Relaxed structures: HfVS4

One point defect at a time was put into HfVS4: S vacancy (next to 2 Hf and 1 V); Hf-on-V antisite. The perfect cell has 36 atoms. Its lattice was held, and the atoms relaxed.

A neutral S vacancy (next to 2 Hf and 1 V) in HfVS4 (C2/m), 36-atom cell, spin-polarized, relaxed in PBE+D3(BJ):
35
Lattice="3.636 -5.1193 5.2651 -3.636 -5.1193 -5.2651 9.0557 -5.1193 -5.2754" pbc="T T T"
Hf 3.964 -8.401 -8.164
S 1.957 -8.621 -6.675
S 4.849 -6.937 -6.342
V 2.67 -6.717 -5.254
V -3.598 -5.119 -5.263
S 6.846 -11.831 -4.353
S 6.846 -8.647 -4.353
S 6.833 -5.119 -4.328
S 0.553 -6.833 -4.217
S 3.526 -8.626 -3.908
S 9.877 -13.668 -3.771
S 9.974 -10.239 -3.794
S 9.877 -6.81 -3.771
S 3.62 -5.119 -3.816
Hf 7.6 -6.957 -2.899
Hf 7.772 -10.239 -2.579
Hf 1.399 -5.119 -2.624
Hf 1.4 -8.489 -2.501
S 5.479 -10.239 -1.493
S -0.818 -8.527 -1.452
S -0.845 -5.119 -1.48
S -0.818 -1.711 -1.452
S 5.593 -6.737 -1.41
S 8.485 -8.421 -1.077
S 2.274 -6.798 -0.972
S 2.274 -3.441 -0.972
S 2.229 -10.239 -0.94
V 6.306 -8.641 0.011
V 0.071 -6.73 -0.022
V 0.071 -3.508 -0.022
V 6.008 -5.119 0.193
S 4.189 -8.525 1.048
S 4.055 -5.119 1.129
S 7.162 -6.732 1.357
Hf 5.036 -6.869 2.764

A neutral Hf-on-V antisite in HfVS4 (C2/m), 36-atom cell, spin-polarized, relaxed in PBE+D3(BJ):
{"group": "C2/m", "cell": {"a": 12.797, "b": 10.239, "c": 11.852, "beta": 118.16}, "sites": [["Hf", "2a", 0, 0, 0], ["Hf", "4i", 0.0007, 0.5, 0.7516], ["Hf", "8j", 0.0006, 0.1693, 0.2552], ["S", "4i", 0.129, 0.5, 0.9894], ["S", "4i", 0.1295, 0.5, 0.4883], ["S", "4i", 0.131, 0, 0.7251], ["S", "4i", 0.1342, 0, 0.2374], ["S", "8j", 0.1253, 0.1677, 0.4913], ["S", "8j", 0.1288, 0.1768, 0.9843], ["S", "8j", 0.1311, 0.3347, 0.2262], ["S", "8j", 0.1317, 0.3358, 0.7244], ["V", "2c", 0, 0, 0.5], ["V", "4g", 0, 0.3409, 0], ["V", "4h", 0, 0.3449, 0.5]]}
